Relaxed structures: Hf3Ru2Ni

The Ni and Ru atoms of Hf3Ru2Ni were arranged in different patterns on the sites that they share. All patterns used one cell of 12 atoms with 6 of these sites, and the atoms and the lattice relaxed.

Hf3Ru2Ni (I4/mmm), I4/mmm order with 67% unlike pairs, relaxed in PBEsol:
{"group": "I4/mmm", "cell": {"a": 4.505, "c": 19.221}, "sites": [["Hf", "4d", 0, 0.5, 0.25], ["Hf", "8g", 0, 0.5, 0.0842], ["Ni", "4e", 0, 0, 0.3327], ["Ru", "2a", 0, 0, 0], ["Ru", "2b", 0, 0, 0.5], ["Ru", "4e", 0, 0, 0.1675]]}

Hf3Ru2Ni (I4/mmm), I4/mmm order with 56% unlike pairs, relaxed in r2SCAN:
{"group": "I4/mmm", "cell": {"a": 4.529, "c": 19.391}, "sites": [["Hf", "4c", 0, 0.5, 0], ["Hf", "8g", 0, 0.5, 0.166], ["Ni", "4e", 0, 0, 0.4128], ["Ru", "4e", 0, 0, 0.0827], ["Ru", "4e", 0, 0, 0.2496]]}

Hf3Ru2Ni (I4/mmm), I4/mmm order with 56% unlike pairs, relaxed in PBEsol:
{"group": "I4/mmm", "cell": {"a": 4.498, "c": 19.272}, "sites": [["Hf", "4c", 0, 0.5, 0], ["Hf", "8g", 0, 0.5, 0.1659], ["Ni", "4e", 0, 0, 0.4138], ["Ru", "4e", 0, 0, 0.0829], ["Ru", "4e", 0, 0, 0.2497]]}
